Relaxed structures: In2Al2N3P

One point defect at a time was put into In2Al2N3P: In-on-Al antisite (site 2 of 4); P vacancy (next to 1 Al and 3 In); P interstitial. The perfect cell has 32 atoms. Its lattice was held, and the atoms relaxed.

In2Al2N3P (Pm), relaxed in r2SCAN:
{"group": "Pm", "cell": {"a": 5.589, "b": 3.43, "c": 12.297, "beta": 90.9}, "sites": [["Al", "1a", 0.0049, 0, 0.6588], ["Al", "1a", 0.512, 0, 0.8189], ["Al", "1b", 0.0093, 0.5, 0.4416], ["Al", "1b", 0.4678, 0.5, 0.0411], ["In", "1a", 0.5064, 0, 0.3624], ["In", "1a", 0.9691, 0, 0.2031], ["In", "1b", 0.0174, 0.5, 0.875], ["In", "1b", 0.506, 0.5, 0.6004], ["N", "1a", 0.3494, 0, 0.6823], ["N", "1a", 0.8519, 0, 0.7954], ["N", "1a", 0.9001, 0, 0.3781], ["N", "1b", 0.3496, 0.5, 0.438], ["N", "1b", 0.4138, 0.5, 0.8887], ["N", "1b", 0.9096, 0.5, 0.5897], ["P", "1a", 0.3996, 0, 0.1625], ["P", "1b", 0.8731, 0.5, 0.064]]}

In2Al2N3P (Pm), relaxed in PBEsol:
{"group": "Pm", "cell": {"a": 5.571, "b": 3.417, "c": 12.318, "beta": 90.9}, "sites": [["Al", "1a", 0.0085, 0, 0.4415], ["Al", "1a", 0.4637, 0, 0.0404], ["Al", "1b", 0.0051, 0.5, 0.6585], ["Al", "1b", 0.5121, 0.5, 0.8187], ["In", "1a", 0.0175, 0, 0.8749], ["In", "1a", 0.5067, 0, 0.6001], ["In", "1b", 0.5068, 0.5, 0.363], ["In", "1b", 0.9697, 0.5, 0.2041], ["N", "1a", 0.3502, 0, 0.4383], ["N", "1a", 0.4133, 0, 0.8879], ["N", "1a", 0.9087, 0, 0.5896], ["N", "1b", 0.3503, 0.5, 0.6818], ["N", "1b", 0.8529, 0.5, 0.7957], ["N", "1b", 0.8998, 0.5, 0.378], ["P", "1a", 0.8728, 0, 0.0641], ["P", "1b", 0.4017, 0.5, 0.1634]]}

A neutral In-on-Al antisite (site 2 of 4) in In2Al2N3P (Pm), 32-atom cell, relaxed in r2SCAN:
32
Lattice="-5.5892 3.4299 0.044 5.5892 3.4299 -0.044 0.096 -3.4299 -12.2965" pbc="T T T"
N 3.376 1.715 -10.958
N -2.209 1.715 -10.908
In -0.001 1.715 -10.812
In -0.013 -1.715 -10.714
Al -2.774 -0.004 -10.066
Al 2.815 0.004 -10.11
N 0.918 0.029 -9.824
N 0.918 3.401 -9.824
N -1.88 -0.016 -8.396
N 3.709 0.016 -8.44
Al 0.039 0.012 -8.155
Al 0.039 3.418 -8.155
In 2.761 1.715 -7.453
N 0.632 -1.715 -7.446
In -2.727 1.715 -7.395
N 0.518 1.715 -7.268
N -1.941 1.715 -5.376
Al -0.023 1.715 -5.416
N 3.465 1.715 -5.444
In -0.01 5.145 -5.401
N 0.624 0.155 -4.533
N 0.624 3.275 -4.533
In -2.808 3.422 -4.396
In 2.781 3.438 -4.44
In 0.194 0.049 -2.432
In 0.194 3.38 -2.432
P -2.21 3.432 -1.961
P 3.379 3.427 -2.006
P 0.745 5.145 -0.823
P 0.731 1.715 -0.712
Al -2.587 1.715 -0.482
Al 2.987 1.715 -0.518

A neutral In-on-Al antisite (site 2 of 4) in In2Al2N3P (Pm), 32-atom cell, relaxed in PBEsol:
32
Lattice="-5.5712 3.4171 0.0443 5.5712 3.4171 -0.0443 0.0962 -3.4171 -12.318" pbc="T T T"
N 3.368 1.709 -10.967
N -2.2 1.709 -10.917
In -0.001 1.709 -10.834
In -0.014 -1.709 -10.728
Al -2.766 -0.003 -10.081
Al 2.806 0.003 -10.125
N 0.909 0.03 -9.844
N 0.909 3.387 -9.844
N -1.879 -0.016 -8.404
N 3.692 0.016 -8.449
Al 0.037 0.013 -8.165
Al 0.037 3.404 -8.165
N 0.633 -1.709 -7.458
In 2.75 1.709 -7.464
In -2.723 1.709 -7.405
N 0.522 1.709 -7.28
N 3.454 1.709 -5.458
N -1.937 1.709 -5.39
Al -0.019 1.709 -5.427
In -0.008 5.126 -5.415
N 0.624 0.149 -4.539
N 0.624 3.268 -4.539
In 2.773 3.427 -4.455
In -2.799 3.407 -4.411
In 0.189 0.048 -2.446
In 0.189 3.369 -2.446
P -2.215 3.421 -1.975
P 3.356 3.413 -2.02
P 0.751 5.126 -0.826
P 0.726 1.709 -0.712
Al -2.548 1.709 -0.473
Al 2.996 1.709 -0.51

A neutral P vacancy (next to 1 Al and 3 In) in In2Al2N3P (Pm), 32-atom cell, relaxed in r2SCAN:
31
Lattice="-5.5892 3.4299 0.044 5.5892 3.4299 -0.044 0.096 -3.4299 -12.2965" pbc="T T T"
In 0.233 1.715 -11.082
N -2.144 1.715 -10.923
N 3.316 1.715 -10.935
In -0.031 -1.715 -10.805
Al 2.836 -0.032 -10.075
Al -2.753 0.032 -10.031
N 0.919 -0.013 -9.837
N 0.919 3.443 -9.837
N -1.88 0.002 -8.356
N 3.709 -0.002 -8.4
Al 0.053 0.017 -8.146
Al 0.053 3.413 -8.146
In 2.833 1.715 -7.394
In -2.767 1.715 -7.341
N 0.58 1.715 -7.268
N -5.019 1.715 -7.236
Al 0.012 1.715 -5.416
N 3.693 1.715 -5.386
Al 0.018 5.145 -5.442
N -1.904 1.715 -5.345
N 0.609 0.005 -4.658
N 0.609 3.425 -4.658
In 2.8 3.427 -4.453
In -2.79 3.433 -4.409
In 0.255 -0.29 -2.434
In 0.255 3.72 -2.434
P -2.285 3.382 -1.874
P 3.304 3.478 -1.918
P 0.623 1.715 -0.896
Al 2.891 1.715 -0.479
Al 2.606 5.145 -0.422

A neutral P vacancy (next to 1 Al and 3 In) in In2Al2N3P (Pm), 32-atom cell, relaxed in PBEsol:
31
Lattice="-5.5712 3.4171 0.0443 5.5712 3.4171 -0.0443 0.0962 -3.4171 -12.318" pbc="T T T"
In 0.212 1.709 -11.095
N -2.123 1.709 -10.931
N 3.311 1.709 -10.944
In -0.036 -1.709 -10.845
Al 2.824 -0.029 -10.088
Al -2.747 0.029 -10.044
N 0.906 -0.017 -9.863
N 0.906 3.434 -9.863
N -1.88 0.002 -8.361
N 3.691 -0.002 -8.405
Al 0.054 0.012 -8.161
Al 0.054 3.405 -8.161
In 2.821 1.709 -7.399
In -2.761 1.709 -7.349
N 0.585 1.709 -7.287
N -4.997 1.709 -7.249
Al 0.029 5.126 -5.451
N -1.896 1.709 -5.357
Al 0.024 1.709 -5.431
N 3.683 1.709 -5.393
N 0.617 0.007 -4.672
N 0.617 3.41 -4.672
In 2.798 3.415 -4.46
In -2.774 3.419 -4.415
In 0.271 -0.302 -2.457
In 0.271 3.719 -2.457
P -2.269 3.332 -1.875
P 3.303 3.502 -1.92
P 0.628 1.709 -0.92
Al 2.906 1.709 -0.472
Al 2.495 5.126 -0.379

A neutral P interstitial in In2Al2N3P (Pm), 32-atom cell, relaxed in r2SCAN:
33
Lattice="-5.5892 3.4299 0.044 5.5892 3.4299 -0.044 0.096 -3.4299 -12.2965" pbc="T T T"
In -0.025 1.428 -10.972
N -2.314 1.527 -10.898
N 3.36 1.545 -10.877
In -0.006 -1.921 -10.443
Al 2.784 -0.162 -10.08
Al -2.83 -0.187 -10.022
N 0.874 3.152 -9.772
N 0.923 -0.107 -9.688
N -1.928 -0.152 -8.359
N -1.906 3.251 -8.368
Al -0.006 -0.117 -8.087
Al 0.001 3.203 -8.107
In 2.769 1.542 -7.461
In -2.846 1.557 -7.396
N -5.081 1.548 -7.321
N 0.535 1.549 -7.294
N 3.65 1.543 -5.485
Al -0.045 1.581 -5.523
Al -0.039 4.992 -5.549
N -1.949 1.592 -5.403
N 0.646 3.299 -4.918
N 0.507 -0.159 -4.828
In 2.8 3.26 -4.574
In -2.927 3.287 -4.525
In 0.024 3.201 -2.834
In -0.017 0.439 -2.729
P 1.752 5 -2.251
P -2.251 3.754 -2.095
P 3.184 3.397 -1.812
P -4.592 2.773 -0.543
Al 2.375 1.539 -0.341
Al -2.018 1.925 -0.348
P 0.284 2.66 -0.302

A neutral P interstitial in In2Al2N3P (Pm), 32-atom cell, relaxed in PBEsol:
33
Lattice="-5.5712 3.4171 0.0443 5.5712 3.4171 -0.0443 0.0962 -3.4171 -12.318" pbc="T T T"
In -0.038 1.422 -10.985
N -2.302 1.518 -10.911
N 3.357 1.523 -10.896
In 0.003 -1.923 -10.485
Al 2.775 -0.17 -10.097
Al -2.818 -0.195 -10.047
N 0.868 3.128 -9.794
N 0.91 -0.113 -9.717
N -1.923 -0.156 -8.376
N -1.906 3.235 -8.375
Al -0.004 -0.126 -8.101
Al 0.002 3.193 -8.119
In 2.76 1.538 -7.473
In -2.835 1.542 -7.405
N -5.054 1.538 -7.332
N 0.543 1.54 -7.305
Al -0.026 4.977 -5.555
N 3.644 1.548 -5.503
Al -0.035 1.575 -5.524
N -1.941 1.58 -5.414
N 0.656 3.29 -4.915
N 0.514 -0.157 -4.827
In 2.802 3.247 -4.556
In -2.911 3.283 -4.566
In 0.006 3.229 -2.845
In -0.014 0.464 -2.722
P 1.766 5.026 -2.247
P -2.303 3.707 -2.117
P 3.162 3.348 -1.832
P -4.586 2.786 -0.512
Al 2.356 1.522 -0.332
Al -2.002 1.894 -0.349
P 0.284 2.692 -0.322
